Relaxed structures: In7AlN4P4

In In7AlN4P4, every In atom was replaced by Ga or Sb. Each began in the structure of In7AlN4P4, and the atoms and the lattice relaxed within its symmetry.

In7AlN4P4 (P3m1), relaxed in r2SCAN (VASP):
{"group": "P3m1", "cell": {"a": 3.811, "c": 25.061}, "sites": [["Al", "1b", "1/3", "2/3", 0.7407], ["In", "1b", "1/3", "2/3", 0.0227], ["In", "1b", "1/3", "2/3", 0.2417], ["In", "1b", "1/3", "2/3", 0.4969], ["In", "1c", "2/3", "1/3", 0.1323], ["In", "1c", "2/3", "1/3", 0.3875], ["In", "1c", "2/3", "1/3", 0.6063], ["In", "1c", "2/3", "1/3", 0.8787], ["N", "1b", "1/3", "2/3", 0.1094], ["N", "1b", "1/3", "2/3", 0.5832], ["N", "1c", "2/3", "1/3", 0.2185], ["N", "1c", "2/3", "1/3", 0.4744], ["P", "1b", "1/3", "2/3", 0.344], ["P", "1b", "1/3", "2/3", 0.8352], ["P", "1c", "2/3", "1/3", 0.7092], ["P", "1c", "2/3", "1/3", 0.9791]]}

In7AlN4P4 (P3m1), relaxed in PBEsol (VASP):
{"group": "P3m1", "cell": {"a": 3.792, "c": 25.042}, "sites": [["Al", "1b", "1/3", "2/3", 0.7406], ["In", "1b", "1/3", "2/3", 0.0234], ["In", "1b", "1/3", "2/3", 0.2415], ["In", "1b", "1/3", "2/3", 0.4968], ["In", "1c", "2/3", "1/3", 0.1324], ["In", "1c", "2/3", "1/3", 0.3879], ["In", "1c", "2/3", "1/3", 0.6059], ["In", "1c", "2/3", "1/3", 0.8792], ["N", "1b", "1/3", "2/3", 0.1098], ["N", "1b", "1/3", "2/3", 0.5829], ["N", "1c", "2/3", "1/3", 0.2186], ["N", "1c", "2/3", "1/3", 0.4745], ["P", "1b", "1/3", "2/3", 0.3436], ["P", "1b", "1/3", "2/3", 0.8352], ["P", "1c", "2/3", "1/3", 0.7085], ["P", "1c", "2/3", "1/3", 0.9791]]}

Ga7AlN4P4 (P3m1), relaxed in r2SCAN (VASP):
{"group": "P3m1", "cell": {"a": 3.524, "c": 23.228}, "sites": [["Al", "1b", "1/3", "2/3", 0.7426], ["Ga", "1b", "1/3", "2/3", 0.0273], ["Ga", "1b", "1/3", "2/3", 0.2423], ["Ga", "1b", "1/3", "2/3", 0.4925], ["Ga", "1c", "2/3", "1/3", 0.1351], ["Ga", "1c", "2/3", "1/3", 0.3848], ["Ga", "1c", "2/3", "1/3", 0.5996], ["Ga", "1c", "2/3", "1/3", 0.8854], ["N", "1b", "1/3", "2/3", 0.1118], ["N", "1b", "1/3", "2/3", 0.5763], ["N", "1c", "2/3", "1/3", 0.2187], ["N", "1c", "2/3", "1/3", 0.4696], ["P", "1b", "1/3", "2/3", 0.3435], ["P", "1b", "1/3", "2/3", 0.844], ["P", "1c", "2/3", "1/3", 0.701], ["P", "1c", "2/3", "1/3", 0.9856]]}

Ga7AlN4P4 (P3m1), relaxed in PBEsol (VASP):
{"group": "P3m1", "cell": {"a": 3.509, "c": 23.275}, "sites": [["Al", "1b", "1/3", "2/3", 0.7427], ["Ga", "1b", "1/3", "2/3", 0.0281], ["Ga", "1b", "1/3", "2/3", 0.2418], ["Ga", "1b", "1/3", "2/3", 0.4924], ["Ga", "1c", "2/3", "1/3", 0.1352], ["Ga", "1c", "2/3", "1/3", 0.3855], ["Ga", "1c", "2/3", "1/3", 0.5989], ["Ga", "1c", "2/3", "1/3", 0.8861], ["N", "1b", "1/3", "2/3", 0.1121], ["N", "1b", "1/3", "2/3", 0.576], ["N", "1c", "2/3", "1/3", 0.2187], ["N", "1c", "2/3", "1/3", 0.4696], ["P", "1b", "1/3", "2/3", 0.3431], ["P", "1b", "1/3", "2/3", 0.844], ["P", "1c", "2/3", "1/3", 0.7002], ["P", "1c", "2/3", "1/3", 0.9857]]}

Sb7AlN4P4 (P3m1), unstable to distortion according to a learned potential, relaxed in PBEsol (VASP):
{"group": "P3m1", "cell": {"a": 3.763, "c": 30.348}, "sites": [["Al", "1b", "1/3", "2/3", 0.7281], ["N", "1b", "1/3", "2/3", 0.1531], ["N", "1b", "1/3", "2/3", 0.574], ["N", "1c", "2/3", "1/3", 0.2052], ["N", "1c", "2/3", "1/3", 0.5213], ["P", "1b", "1/3", "2/3", 0.3492], ["P", "1b", "1/3", "2/3", 0.8099], ["P", "1c", "2/3", "1/3", 0.7047], ["P", "1c", "2/3", "1/3", 0.9806], ["Sb", "1b", "1/3", "2/3", 0.0273], ["Sb", "1b", "1/3", "2/3", 0.2238], ["Sb", "1b", "1/3", "2/3", 0.5031], ["Sb", "1c", "2/3", "1/3", 0.1347], ["Sb", "1c", "2/3", "1/3", 0.396], ["Sb", "1c", "2/3", "1/3", 0.5924], ["Sb", "1c", "2/3", "1/3", 0.8566]]}

Sb7AlN4P4 (P3m1), held on the lattice of In7AlN4P4, relaxed in r2SCAN (VASP):
{"group": "P3m1", "cell": {"a": 3.812, "c": 25.054}, "sites": [["Al", "1b", "1/3", "2/3", 0.7213], ["N", "1b", "1/3", "2/3", 0.1526], ["N", "1b", "1/3", "2/3", 0.5857], ["N", "1c", "2/3", "1/3", 0.222], ["N", "1c", "2/3", "1/3", 0.5121], ["P", "1b", "1/3", "2/3", 0.3376], ["P", "1b", "1/3", "2/3", 0.8122], ["P", "1c", "2/3", "1/3", 0.6976], ["P", "1c", "2/3", "1/3", 0.9749], ["Sb", "1b", "1/3", "2/3", 0.0291], ["Sb", "1b", "1/3", "2/3", 0.235], ["Sb", "1b", "1/3", "2/3", 0.4933], ["Sb", "1c", "2/3", "1/3", 0.1326], ["Sb", "1c", "2/3", "1/3", 0.3927], ["Sb", "1c", "2/3", "1/3", 0.5952], ["Sb", "1c", "2/3", "1/3", 0.8661]]}

Sb7AlN4P4 (P3m1), held on the lattice of In7AlN4P4, relaxed in PBEsol (VASP):
{"group": "P3m1", "cell": {"a": 3.79, "c": 25.066}, "sites": [["Al", "1b", "1/3", "2/3", 0.7223], ["N", "1b", "1/3", "2/3", 0.1518], ["N", "1b", "1/3", "2/3", 0.5851], ["N", "1c", "2/3", "1/3", 0.2221], ["N", "1c", "2/3", "1/3", 0.5107], ["P", "1b", "1/3", "2/3", 0.3372], ["P", "1b", "1/3", "2/3", 0.8137], ["P", "1c", "2/3", "1/3", 0.6968], ["P", "1c", "2/3", "1/3", 0.9754], ["Sb", "1b", "1/3", "2/3", 0.0308], ["Sb", "1b", "1/3", "2/3", 0.235], ["Sb", "1b", "1/3", "2/3", 0.4916], ["Sb", "1c", "2/3", "1/3", 0.1314], ["Sb", "1c", "2/3", "1/3", 0.3933], ["Sb", "1c", "2/3", "1/3", 0.5946], ["Sb", "1c", "2/3", "1/3", 0.8683]]}
